Relaxed structures: AlCu

The outermost plane of Cu on both faces of a (001) film of AlCu was replaced by Co, Ag or Au. The film has 12 atoms in its cell. They relaxed, at the in-plane lattice that an earlier step gave it.

A (001) film of AlCu, about 13 Å thick (on the ordered crystal's own axes), relaxed in PBE:
12
Lattice="2.8542 0 0 -1.4271 4.3679 0 0 0 24.8743" pbc="T T F"
Cu 1.427 2.102 6.853
Al 0 0.171 7.265
Al 0 2.699 8.795
Cu 1.427 0.773 9.653
Al 1.427 3.464 11.041
Cu 0 1.506 11.771
Cu 0 4.029 13.103
Al 1.427 2.071 13.833
Cu 0 0.394 15.221
Al 0 2.836 16.079
Al 1.427 0.996 17.609
Cu 1.427 3.432 18.021

A (001) film of AlCu, about 13 Å thick (on the ordered crystal's own axes), with Ag for the outermost Cu, relaxed in PBE:
12
Lattice="2.8542 0 0 -1.4271 4.3679 0 0 0 24.2201" pbc="T T F"
Ag 1.427 2.187 5.977
Al 0 0.243 7.078
Al 0 2.698 8.43
Cu 1.427 0.796 9.331
Al 1.427 3.442 10.71
Cu 0 1.487 11.454
Cu 0 4.048 12.766
Al 1.427 2.092 13.511
Cu 0 0.37 14.889
Al 0 2.836 15.79
Al 1.427 0.923 17.142
Ag 1.427 3.347 18.243

A (001) film of AlCu, about 13 Å thick (on the ordered crystal's own axes), with Au for the outermost Cu, relaxed in PBE:
12
Lattice="2.8542 0 0 -1.4271 4.3679 0 0 0 24.2201" pbc="T T F"
Au 1.427 2.176 6.125
Al 0 0.221 7.008
Al 0 2.68 8.474
Cu 1.427 0.757 9.31
Al 1.427 3.441 10.726
Cu 0 1.48 11.44
Cu 0 4.055 12.781
Al 1.427 2.093 13.494
Cu 0 0.409 14.91
Al 0 2.854 15.746
Al 1.427 0.946 17.212
Au 1.427 3.358 18.095
